Relaxed structures: Cu

In pure Cu, every Cu atom was replaced by Sn or Au. Each began in the structure of Cu, and the atoms and the lattice relaxed within its symmetry.

Au (I4/mmm), relaxed in r2SCAN (GPAW):
{"group": "I4/mmm", "cell": {"a": 3.518, "c": 2.908}, "sites": [["Au", "2a", 0, 0, 0]]}
